Relaxed structures: YAu2In

Films of YAu2In with (110) faces were cut to different thicknesses. Each has the bulk's composition, and bare surfaces. The in-plane lattice was held at the bulk's, and all atoms relaxed.

YAu2In (Fm-3m), relaxed in r2SCAN:
{"group": "Fm-3m", "cell": {"a": 6.951}, "sites": [["Au", "8c", 0.25, 0.25, 0.25], ["In", "4b", 0, 0, 0.5], ["Y", "4a", 0, 0, 0]]}

YAu2In (Fm-3m), relaxed in r2SCAN+SOC:
{"group": "Fm-3m", "cell": {"a": 6.937}, "sites": [["Au", "8c", 0.25, 0.25, 0.25], ["In", "4b", 0, 0, 0.5], ["Y", "4a", 0, 0, 0]]}

The (110) surface of YAu2In (Fm-3m), 4.9 Å film, relaxed in r2SCAN:
8
Lattice="4.915 0 0 0 6.9509 0 0 0 15.4345" pbc="T T F"
In 2.458 0 6.309
Au 0 1.769 6.299
Au 0 5.182 6.299
Y 2.458 3.475 6.878
Y 0 0 8.557
Au 2.458 1.706 9.135
In 0 3.475 9.126
Au 2.458 5.244 9.135

The (110) surface of YAu2In (Fm-3m), 4.9 Å film, relaxed in PBEsol:
8
Lattice="4.8686 0 0 0 6.8853 0 0 0 15.4345" pbc="T T F"
In 2.434 0 6.421
Au 0 1.726 6.368
Au 0 5.159 6.368
Y 2.434 3.443 6.806
Y 0 0 8.629
In 0 3.443 9.013
Au 2.434 1.716 9.067
Au 2.434 5.169 9.067

The (110) surface of YAu2In (Fm-3m), 7.3 Å film, relaxed in r2SCAN:
12
Lattice="4.915 0 0 0 6.9509 0 0 0 17.869" pbc="T T F"
In 2.458 0 6.377
Au 0 1.675 6.466
Au 0 5.276 6.466
Y 2.458 3.475 6.561
Y 0 0 8.934
Au 2.458 1.72 8.934
In 0 3.475 8.934
Au 2.458 5.231 8.934
Y 2.458 3.475 11.308
Au 0 1.675 11.403
Au 0 5.276 11.403
In 2.458 0 11.492

The (110) surface of YAu2In (Fm-3m), 7.3 Å film, relaxed in PBEsol:
12
Lattice="4.8686 0 0 0 6.8853 0 0 0 17.869" pbc="T T F"
In 2.434 0 6.461
Au 0 1.679 6.511
Y 2.434 3.443 6.537
Au 0 5.206 6.511
Y 0 0 8.934
Au 2.434 1.741 8.934
In 0 3.443 8.934
Au 2.434 5.145 8.934
Y 2.434 3.443 11.332
In 2.434 0 11.408
Au 0 1.679 11.358
Au 0 5.206 11.358

The (110) surface of YAu2In (Fm-3m), 9.7 Å film, relaxed in r2SCAN:
16
Lattice="4.915 0 0 0 6.9509 0 0 0 20.3034" pbc="T T F"
In 2.458 0 6.443
Y 2.458 3.475 6.444
Au 0 1.76 6.495
Au 0 5.191 6.495
Y 0 0 8.903
Au 2.458 1.792 8.888
Au 2.458 5.159 8.888
In 0 3.475 8.987
In 2.458 0 11.316
Au 0 1.684 11.415
Y 2.458 3.475 11.401
Au 0 5.267 11.415
Au 2.458 1.716 13.808
Au 2.458 5.235 13.808
Y 0 0 13.859
In 0 3.475 13.861

The (110) surface of YAu2In (Fm-3m), 9.7 Å film, relaxed in PBEsol:
16
Lattice="4.8686 0 0 0 6.8853 0 0 0 20.3034" pbc="T T F"
Y 2.434 3.443 6.442
In 2.434 0 6.486
Au 0 1.751 6.568
Au 0 5.134 6.568
Y 0 0 8.939
Au 2.434 1.783 8.87
Au 2.434 5.103 8.87
In 0 3.443 9.017
In 2.434 0 11.287
Au 0 1.66 11.433
Y 2.434 3.443 11.365
Au 0 5.225 11.433
Au 2.434 1.692 13.736
Au 2.434 5.194 13.736
In 0 3.443 13.817
Y 0 0 13.861

The (110) surface of YAu2In (Fm-3m), 9.7 Å film, relaxed in r2SCAN+SOC:
16
Lattice="4.9053 0 0 0 6.9371 0 0 0 20.3034" pbc="T T F"
In 2.453 0 6.45
Y 2.453 3.469 6.421
Au 0 1.764 6.534
Au 0 5.173 6.534
Y 0 0 8.932
Au 2.453 1.792 8.859
Au 2.453 5.145 8.859
In 0 3.469 9
In 2.453 0 11.304
Au 0 1.676 11.445
Y 2.453 3.469 11.372
Au 0 5.261 11.445
Au 2.453 1.705 13.77
Au 2.453 5.232 13.77
Y 0 0 13.882
In 0 3.469 13.854
